Ti8CO (Fm-3m)

This crystal was built from Zr4O (Pm-3m) by replacing Zr by Ti, then replacing 50% of the O by C in an ordered pattern.

How was it computed?
Structure relaxed by r2SCAN in our DFT code. Relaxed separately: the hybrid HSE06 (our DFT code) and PBEsol (our DFT code).

Computing times, on virtual CPUs of a shared AMD EPYC server
Method | k-points | One run
r2SCAN (our DFT code) | 7×7×7 | 25 s on 1 CPU
r2SCAN (VASP) | 7×7×7 | not given
PBEsol (our DFT code) | 7×7×7 | 22 s on 1 CPU
SCAN (VASP) | 7×7×7 | not given
mBEEF (VASP) | 7×7×7 | not given
HSE06 (our DFT code) | 7×7×7 | 46 s on 8 CPUs
HSEsol (our DFT code) | 7×7×7 | 42 s on 8 CPUs
PBEsol+DMFT (w2dynamics) | 10×10×10 | not given
One run is the wall time to compute the 10-atom cell from scratch, at fixed geometry with those k-points, plus any analysis of its bands, orbitals and charges, which differs between methods. DMFT's k-points and times are for primitive cells, which can have fewer atoms, and one run covers its bands and all the iterations of its loop.

The formation energy's elemental references include diamond-cubic C. HSE06 tends to make a metal's bands too wide and its moments too large, so a GGA is often nearer to measurement. The density of states is a broadened average over interpolated bands, and can be 20% or more from the value at the Fermi level itself.

What does the calculation predict?
Property | Method and value
Formation energy (eV/atom) | r2SCAN gives −0.796, HSE06 gives −0.763, PBEsol gives −0.764
Volume per atom (Å³) | r2SCAN gives 14.64, HSE06 gives 14.47, PBEsol gives 14.24
Bulk modulus (GPa) | HSE06 gives 166, PBEsol gives 160
Density of states within 0.4 eV of E_F (states/eV per atom) | r2SCAN gives 0.99, HSE06 gives 0.75, PBEsol gives 1.03
Shear modulus (GPa) | HSE06 gives 89, PBEsol gives 85
Debye temperature from elasticity (K) | HSE06 gives 592, PBEsol gives 576

It has no band gap in r2SCAN, and the states at the Fermi level are mainly Ti d. It has none in HSE06 or HSEsol either. Dynamical mean-field theory (PBEsol+DMFT in w2dynamics; U = 4.6 eV and J = 0.57 eV on Ti d; a static U of 8 eV on O p) describes the paramagnet at 600 K. Such results depend on U and J, and some true Mott insulators stay metals. The paramagnet is a Fermi liquid. It has a mass enhancement of 1.3 and no large unscreened d moment.

What is known of its stability?
At 0 K, r2SCAN finds no imaginary vibration at the zone centre. Its r2SCAN energy of mixing from Ti4O and Ti4C in the Pm-3m structure is −27 meV/atom.

Where are the atoms?
data_Ti8CO
_symmetry_space_group_name_H-M 'Fm-3m'
_symmetry_Int_Tables_number 225
_cell_length_a 8.366
_cell_length_b 8.366
_cell_length_c 8.366
_cell_angle_alpha 90
_cell_angle_beta 90
_cell_angle_gamma 90
loop_
_atom_site_label
_atom_site_fract_x
_atom_site_fract_y
_atom_site_fract_z
C1 0 0 0
O1 0 0 0.5
Ti1 0.25 0.25 0.25
Ti2 0 0 0.2509